CaPt3Al2 (P6/mmm)

This crystal was derived from LaPt3Al2 (P6/mmm) by replacing La by Ca.

Method
The geometry is from PBEsol (our DFT code, 420 eV cutoff) under symmetry constraints. Values from the machine-learned potential PET-OMat-S follow a separate relaxation.

Computing times, on virtual CPUs of a shared AMD EPYC server
Method | k-points | One run
PBEsol (our DFT code) | 7×7×9 | 11 s on 1 CPU
r2SCAN (our DFT code) | 7×7×9 | 28 s on 1 CPU
rMS-RPBEl (VASP) | 7×7×9 | not given
HSE06 (our DFT code) | 6×6×7 | 56 s on 2 CPUs
PET-OMat-S | n/a | under 1 s on 1 CPU
One run is the wall time to compute the 6-atom cell from scratch, at fixed geometry with those k-points, plus any analysis of its bands, orbitals and charges, which differs between methods.

PBEsol: This metal's phonons change too much with the k-mesh or smearing to give. The plasma energy is the unscreened one, from the bands' slopes on the Fermi surface, which was sampled on a fine grid of its own, and not on the k-mesh. It is not the plasmon's energy, which is shifted by transitions between bands. Among metals that have been measured, Drude fits to optical data mostly come within 10% of such values for simple and noble metals. They are up to about 40% lower for transition metals and their compounds, and lower still for strongly correlated ones. The mean over directions is a root mean square, and can be far from the value in any one direction: here the values in the basal plane and along c differ by a factor of up to 2.6. Spin-orbit coupling can matter with Pt: in tests on metals with 5d elements, it lowered the plasma energy by 5% typically and 17% at most. The product ρλ of resistivity and mean free path follows from the Fermi surface alone, which was sampled on a fine grid of its own, and not on the k-mesh. It assumes one mean free path λ for all electrons, and gives neither ρ nor λ by itself. The smaller it is, the less resistivity a thin film's or wire's surfaces add. As a guide to real films it is rough: among metals that have been measured, fits to resistivity against thickness match it for some, and are larger for most, at times tenfold. The mean over directions is a harmonic one, and can be far from the value in any one direction: here the values in the basal plane and along c differ by a factor of up to 5.1. Spin-orbit coupling can matter with Pt: in tests on W and Pt, it raised ρλ by 10 to 25%.

Properties
Property | Method and value
Formation energy (eV/atom) | PBEsol gives −1.017, PET-OMat-S gives −1.035
Volume per atom (Å³) | PBEsol gives 17.41, PET-OMat-S gives 17.99
Drude plasma energy (mean over directions), in eV | PBEsol gives 5.57
Resistivity times mean free path, ρλ (mean over directions), in 10⁻¹⁶ Ω m² | PBEsol gives 15.5

It has no band gap in PBEsol. It has none in HSE06 either.

Stability
At 0 K, PBEsol finds an imaginary vibration in a supercell of 72 atoms, which may only come from too few k-points.

Structure
The crystal is hexagonal (P6/mmm). Its primitive cell in extended XYZ format, in Å:
6
Lattice="5.5362 0 0 -2.7681 4.7945 0 0 0 3.9345" pbc="T T T"
Al 0 3.196 0
Al 2.768 1.598 0
Ca 0 0 0
Pt 2.768 0 1.967
Pt 1.384 2.397 1.967
Pt -1.384 2.397 1.967